Tb4Co4Ge7 (I4/mmm)

The starting structure is that of Hf4Ni4Si7 (I4/mmm), with Hf replaced by Tb, Ni replaced by Co, and Si replaced by Ge.

VASP relaxed the atoms and the lattice in PBE, with PBE PAW potentials (Co, Ge_d, Tb_3), a 520 eV cutoff, Gaussian smearing of 0.1 eV and 5×5×5 k-points along the computed cell's own vectors. The spins are collinear and spin–orbit coupling is left out, so no moment has an orbital part. An atom's moment is the part within a sphere round it, so the atoms' moments needn't add up to the cell's.

Computing times, on virtual CPUs of a shared Intel Xeon server
Method | k-points | Work | Runs | Total CPU time
PBE (VASP) | 5×5×5 | 1 cell of 30 atoms, relaxed | 4 | 14 h
A total includes any relaxation, mostly from another method's geometry, and further runs for band edges, spin states, other properties or references, whose cells and meshes can differ.

The 4f electrons of Tb are frozen in the core, as in Tb³⁺, so no computed moment includes theirs. By Hund's rules the free ion has 9 μB, from spin and orbit together, and a crystal's field can lower that. The PBE formation energy is against the pure elements, each relaxed by the same method, and has no fitted corrections. In a test on known compounds, such values lay typically 0.05 eV per atom from measured enthalpies, and over 0.18 in one case of ten. It doesn't show whether the crystal is stable against other compounds.

Property | Method and value
Net spin moment of the 30-atom cell, without the 4f electrons of Tb | PBE gives 0.00 μB
Formation energy | PBE gives −0.577 eV/atom
Volume | PBE gives 17.07 Å³ per atom

In PBE the state given has no atom with a moment of 0.1 μB or more, and no gap or one of under 0.1 eV. Its spins started with sizes of 2.5 μB on Co. The crystal was first relaxed from a start with parallel spins, and two other patterns of signs were then tried at that geometry. Both ended with much the same moments as the first. An order that wasn't tried may lie lower. The relaxation kept the symmetry of the atoms and their starting spins. Any distortions of under 0.02 Å were then averaged out.

The crystal is tetragonal, I4/mmm (No. 139), with a = 13.764 Å, c = 5.408 Å. These and the sites are of the conventional cell, and the computed one has 30 atoms.

Element | Site | Position | Spin moment in PBE, without the 4f electrons of Tb (μB)
Co | 16k | 0.1455, 0.3545, 1/4 | 0.00
Ge | 8j | 0.0905, 1/2, 0 | 0.00
Ge | 4e | 0, 0, 0.2503 | 0.00
Ge | 8h | 0.2895, 0.2895, 0 | 0.00
Ge | 8i | 0, 0.2994, 0 | 0.00
Tb | 8h | 0.1413, 0.1413, 0 | 0.00
Tb | 8j | 0, 0.1998, 1/2 | 0.00